Monoclinic CsRbFe4As4 from first principles

The starting structure is that of RbFe2As2 (I4/mmm), with half of the Rb replaced by Cs in one ordered arrangement.

PBEsol: plane-wave DFT (VASP), gave the structure

Computing times, on virtual CPUs of a shared server
Method | k-points | One run
PBEsol (VASP) | 8×4×8 | 3.2 min on 12 CPUs
One run is the wall time to compute the 10-atom cell from scratch, at fixed geometry with those k-points, plus any analysis of its bands, orbitals and charges, which differs between methods.

The density of states is a broadened average over interpolated bands, and can be 20% or more from the value at the Fermi level itself. The spins were started parallel.

Monoclinic, C2/m (No. 12), with a = 15.329 Å, b = 3.703 Å, c = 7.403 Å, β = 103.9°
Fe 4i (0.2510, 0, 0.375), 4i (0.7511, 0, 0.125)
As 4i (0.3437, 0, 0.169), 4i (0.6578, 0, 0.327)
Rb 2a (0, 0, 0)
Cs 2c (0, 0, 1/2)

Formation energy (eV/atom): PBEsol gives −0.307
Spin moment per atom (μB): PBEsol gives 0.28
Volume per atom (Å³): PBEsol gives 20.39
Density of states at E_F (states/eV per atom): PBEsol gives 0.84

It has no band gap in PBEsol, and the states at the Fermi level are mainly Fe d.